CsMg4P2As (P4/mmm)

The starting structure is a calculated one from the Open Quantum Materials Database.

We optimised the atoms and lattice with plane-wave r2SCAN in our DFT code, keeping the symmetry. For comparison we relaxed it with the hybrid HSE06 (VASP), PBEsol (our DFT code) and the machine-learned potential SevenNet-0+D3(BJ).

Computing times, on virtual CPUs of a shared AMD EPYC server
Method | k-points | One run
r2SCAN (our DFT code) | 6×6×3 | 33 s on 1 CPU
r2SCAN (VASP) | 6×6×3 | not given
PBEsol (our DFT code) | 6×6×3 | 17 s on 1 CPU
SCAN (GPAW) | 6×6×3 | not given
r2SCANh (our DFT code) | 4×4×2 | 56 s on 1 CPU
HSE06 (VASP) | 4×4×2 | not given
HSE06 (our DFT code) | 4×4×2 | 45 s on 1 CPU
SevenNet-0+D3(BJ) | n/a | under 1 s on 1 CPU
One run is the wall time to compute the 8-atom cell from scratch, at fixed geometry with those k-points, plus any analysis of its bands, orbitals and charges, which differs between methods. Semilocal runs correct the energies, forces and stresses of r2SCANh (our DFT code), HSE06 (VASP) and HSE06 (our DFT code) for a coarse k-mesh, and a single run's time leaves them out.

The formation energy's elemental references include orthorhombic P. The HSE06 k-mesh is coarse, which can put its gap about 0.1 eV off.

The crystal is tetragonal (P4/mmm). Its primitive cell in extended XYZ format, in Å:
8
Lattice="4.4116 0 0 0 4.4116 0 0 0 10.6682" pbc="T T T"
Mg 0 2.206 3.651
Mg 0 2.206 7.017
Mg 2.206 0 3.651
Mg 2.206 0 7.017
P 2.206 2.206 2.416
P 2.206 2.206 8.252
As 0 0 5.334
Cs 0 0 0

At 0 K, r2SCAN finds no imaginary vibration at the zone centre.

Property | Method and value
Band gap (eV) | r2SCAN gives 1.59, HSE06 gives 1.89, PBEsol gives 1.11
Formation energy (eV/atom) | r2SCAN gives −0.815, HSE06 gives −0.752, PBEsol gives −0.650, SevenNet-0+D3(BJ) gives −0.631
Volume per atom (Å³) | r2SCAN gives 25.95, HSE06 gives 25.92, PBEsol gives 25.31, SevenNet-0+D3(BJ) gives 24.85
Bulk modulus (GPa) | PBEsol gives 30, SevenNet-0+D3(BJ) gives 22
Harmonic-mean electron mass (m_e) | r2SCAN gives 0.358, HSE06 gives 0.345, PBEsol gives 0.338
Harmonic-mean hole mass (m_e) | r2SCAN gives 1.21, HSE06 gives 1.12, PBEsol gives 1.30
Shear modulus (GPa) | PBEsol gives 19, SevenNet-0+D3(BJ) gives 15

In r2SCAN the gap is indirect; the valence edge is mainly P p and As p. Local-orbital optB88-vdW in the program SIESTA disagrees on the harmonic-mean hole mass, giving 0.65 m_e.